Relaxed structures: ScNiSb

Films of ScNiSb with (110) faces were cut to different thicknesses. Each has the bulk's composition, and bare surfaces. Indices refer to the conventional cell of the ordered crystal (F-43m). The in-plane lattice was held at the bulk's, and all atoms relaxed.

The (110) surface of ScNiSb (F-43m), 6.4 Å film, relaxed in r2SCAN (VASP):
9
Lattice="6.0838 0 0 0 4.3019 0 0 0 17.2681" pbc="T T F"
Sb 3.05 2.151 6.34
Sc 0.012 2.151 6.541
Ni 1.536 0 6.661
Sc 3 0 8.634
Sb 6.013 0 8.634
Ni 4.605 2.151 8.634
Ni 1.536 0 10.607
Sc 0.012 2.151 10.727
Sb 3.05 2.151 10.928

The (110) surface of ScNiSb (F-43m), 8.5 Å film, relaxed in r2SCAN (VASP):
12
Lattice="6.0838 0 0 0 4.3019 0 0 0 19.4021" pbc="T T F"
Sb 3.062 2.151 6.336
Sc 0.018 2.151 6.563
Ni 1.552 0 6.657
Sc 3.013 0 8.588
Sb 6.036 0 8.637
Ni 4.571 2.151 8.629
Ni 1.529 0 10.773
Sb 2.994 2.151 10.766
Sc 6.055 2.151 10.814
Ni 4.594 2.151 12.745
Sc 3.06 0 12.839
Sb 0.02 0 13.066

The (110) surface of ScNiSb (F-43m), 8.5 Å film, relaxed in PBEsol (VASP):
12
Lattice="6.0358 0 0 0 4.2679 0 0 0 19.4021" pbc="T T F"
Sb 3.04 2.134 6.368
Sc 0.02 2.134 6.578
Ni 1.541 0 6.671
Sc 2.986 0 8.603
Sb 5.989 0 8.645
Ni 4.531 2.134 8.631
Ni 1.513 0 10.771
Sb 2.971 2.134 10.757
Sc 6.004 2.134 10.799
Ni 4.559 2.134 12.732
Sc 3.037 0 12.824
Sb 0.022 0 13.034

The (110) surface of ScNiSb (F-43m), 10.7 Å film, relaxed in r2SCAN (VASP):
15
Lattice="6.0838 0 0 0 4.3019 0 0 0 21.5362" pbc="T T F"
Sb 3.07 2.151 6.332
Sc 0.033 2.151 6.547
Ni 1.561 0 6.651
Sc 3.01 0 8.593
Sb 6.034 0 8.621
Ni 4.581 2.151 8.622
Ni 1.482 0 10.768
Sb 3.02 2.151 10.768
Sc 6.069 2.151 10.768
Sc 3.01 0 12.943
Sb 6.034 0 12.915
Ni 4.581 2.151 12.914
Ni 1.561 0 14.886
Sc 0.033 2.151 14.989
Sb 3.07 2.151 15.204

The (110) surface of ScNiSb (F-43m), 12.8 Å film, relaxed in r2SCAN (VASP):
18
Lattice="6.0838 0 0 0 4.3019 0 0 0 23.6702" pbc="T T F"
Sb 3.076 2.151 6.325
Sc 0.039 2.151 6.539
Ni 1.566 0 6.641
Sc 3.017 0 8.582
Sb 6.041 0 8.613
Ni 4.584 2.151 8.618
Ni 1.492 0 10.761
Sb 3.018 2.151 10.753
Sc 6.064 2.151 10.765
Sc 3.022 0 12.905
Sb 6.06 0 12.917
Ni 4.534 2.151 12.909
Ni 1.543 0 15.052
Sb 2.999 2.151 15.057
Sc 6.059 2.151 15.089
Ni 4.608 2.151 17.029
Sc 3.081 0 17.131
Sb 0.034 0 17.345

The (110) surface of ScNiSb (F-43m), 12.8 Å film, relaxed in PBEsol (VASP):
18
Lattice="6.0358 0 0 0 4.2679 0 0 0 23.6702" pbc="T T F"
Sb 3.054 2.134 6.377
Sc 0.042 2.134 6.573
Ni 1.555 0 6.672
Sc 2.99 0 8.613
Sb 5.993 0 8.639
Ni 4.544 2.134 8.638
Ni 1.481 0 10.771
Sb 2.995 2.134 10.762
Sc 6.016 2.134 10.771
Sc 2.998 0 12.899
Sb 6.013 0 12.908
Ni 4.499 2.134 12.899
Ni 1.526 0 15.032
Sb 2.975 2.134 15.031
Sc 6.008 2.134 15.057
Ni 4.573 2.134 16.998
Sc 3.06 0 17.097
Sb 0.036 0 17.294
